Crystal record: IrCo4Ni2 (R3m)

The starting structure is that of Co (Fm-3m), with 2/7 of the Co replaced by Ni and 1/7 of the Co replaced by Ir in one ordered arrangement.

VASP relaxed the cell in r2SCAN, with PBE PAW potentials (Co, Ni, Ir), a 450 eV cutoff, Gaussian smearing of 0.1 eV. A copy was also relaxed with PBEsol (VASP) and the machine-learned potential PET-OMat-S.

Computing times, on virtual CPUs of a shared Intel Xeon server
Method | k-points | One run
r2SCAN (VASP) | 15×15×15 | not given
PBEsol (VASP) | 15×15×15 | not given
PET-OMat-S | n/a | under 1 s on 1 CPU
PBEsol+DMFT (w2dynamics) | 16×16×16 | 26 min on 16 CPUs
One run is the wall time to compute the 7-atom cell from scratch, at fixed geometry with those k-points, plus any analysis of its bands, orbitals and charges, which differs between methods. DMFT's k-points and times are for primitive cells, which can have fewer atoms, and one run covers its bands and all the iterations of its loop.

r2SCAN tends to overstate a metal's moments. The density of states is a broadened average over interpolated bands, and can be 20% or more from the value at the Fermi level itself. The spins were started parallel, and another order may lie lower.

The crystal is trigonal (R3m). Its primitive cell in extended XYZ format, in Å:
7
Lattice="1.2757 -2.2096 0 1.2757 2.2096 0 -1.2757 -0.7365 14.23" pbc="T T T"
Co 1.276 -0.737 2.175
Co 1.276 0.737 4.13
Co 1.276 -0.737 8.122
Co 0 -1.473 10.074
Ni 0 0 6.123
Ni 0 0 12.065
Ir 0 0 0.001

Property | Method and value
Formation energy (eV/atom) | r2SCAN gives 0.053, PBEsol gives 0.073, PET-OMat-S gives 0.058
Spin moment per atom (μB) | r2SCAN gives 1.34, PBEsol gives 1.13
Volume per atom (Å³) | r2SCAN gives 11.46, PBEsol gives 11.17, PET-OMat-S gives 11.62
Bulk modulus (GPa) | PET-OMat-S gives 203
Density of states at E_F (states/eV per atom) | r2SCAN gives 0.94, PBEsol gives 1.22

It has no band gap in r2SCAN, and the states at the Fermi level are mainly Co d and Ni d. Dynamical mean-field theory (PBEsol+DMFT in w2dynamics; U = 7.3 eV and J = 0.88 eV on Co d; U = 8.5 eV and J = 0.93 eV on Ni d) describes the paramagnet at 600 K. Such results depend on U and J. The paramagnet is a metal whose quasiparticles are damped, so its mass enhancement is rough. It has a mass enhancement of 2.4 and unscreened d moments of up to 1.0 μB.

At 0 K, PET-OMat-S finds no imaginary vibration at the zone centre. In r2SCAN it is unstable against its elements.